Relaxed structures: AlN

Films of AlN with (11-20) faces were cut to different thicknesses. Each has the bulk's composition, and bare surfaces. The in-plane lattice was held at the bulk's, and all atoms relaxed.

The (11-20) surface of AlN (P63mc), 4.7 Å film, relaxed in PBE (Quantum ESPRESSO):
12
Lattice="5.0244 0 0 0 5.4249 0 0 0 16.1318" pbc="T T F"
N 3.159 0.92 6.502
N 0.647 4.505 6.502
Al 4.946 0.736 6.663
Al 2.433 4.689 6.663
N 0.631 1.803 8.066
Al 2.554 1.821 8.066
Al 0.042 3.604 8.066
N 3.143 3.622 8.066
Al 4.946 0.736 9.468
Al 2.433 4.689 9.468
N 3.159 0.92 9.63
N 0.647 4.505 9.63

The (11-20) surface of AlN (P63mc), 6.3 Å film, relaxed in PBE (Quantum ESPRESSO):
16
Lattice="5.0244 0 0 0 5.4249 0 0 0 17.6976" pbc="T T F"
N 3.16 0.907 6.51
N 0.648 4.518 6.51
Al 4.938 0.733 6.708
Al 2.426 4.692 6.708
Al 2.535 1.828 8.002
Al 0.023 3.597 8.002
N 0.622 1.802 8.063
N 3.134 3.623 8.063
N 3.134 0.911 9.634
N 0.622 4.514 9.634
Al 0.023 0.885 9.696
Al 2.535 4.54 9.696
Al 2.426 1.979 10.99
Al 4.938 3.445 10.99
N 0.648 1.805 11.188
N 3.16 3.62 11.188

The (11-20) surface of AlN (P63mc), 7.8 Å film, relaxed in PBE (Quantum ESPRESSO):
20
Lattice="5.0244 0 0 0 5.4249 0 0 0 19.2635" pbc="T T F"
N 3.157 0.907 6.51
N 0.645 4.517 6.51
Al 4.936 0.735 6.695
Al 2.424 4.69 6.695
Al 2.535 1.819 8.02
Al 0.023 3.606 8.02
N 0.62 1.809 8.055
N 3.132 3.616 8.055
Al 0.013 0.895 9.632
N 3.115 0.923 9.632
N 0.603 4.502 9.632
Al 2.525 4.53 9.632
N 0.62 1.809 11.208
Al 2.535 1.819 11.244
Al 0.023 3.606 11.244
N 3.132 3.616 11.208
Al 4.936 0.735 12.569
Al 2.424 4.69 12.569
N 3.157 0.907 12.753
N 0.645 4.517 12.753

The (11-20) surface of AlN (P63mc), 9.4 Å film, relaxed in PBE (Quantum ESPRESSO):
24
Lattice="5.0244 0 0 0 5.4249 0 0 0 20.8294" pbc="T T F"
N 3.156 0.907 6.51
N 0.644 4.518 6.51
Al 4.935 0.736 6.697
Al 2.423 4.689 6.697
Al 2.532 1.82 8.014
Al 0.02 3.605 8.014
N 0.618 1.809 8.057
N 3.13 3.616 8.057
Al 0.011 0.898 9.646
N 3.117 0.914 9.625
N 0.605 4.511 9.625
Al 2.524 4.527 9.646
N 0.605 1.799 11.204
Al 2.524 1.814 11.183
Al 0.011 3.611 11.183
N 3.117 3.626 11.204
Al 0.02 0.892 12.815
N 3.13 0.904 12.772
N 0.618 4.521 12.772
Al 2.532 4.533 12.815
Al 2.423 1.977 14.132
Al 4.935 3.448 14.132
N 0.644 1.806 14.319
N 3.156 3.619 14.319
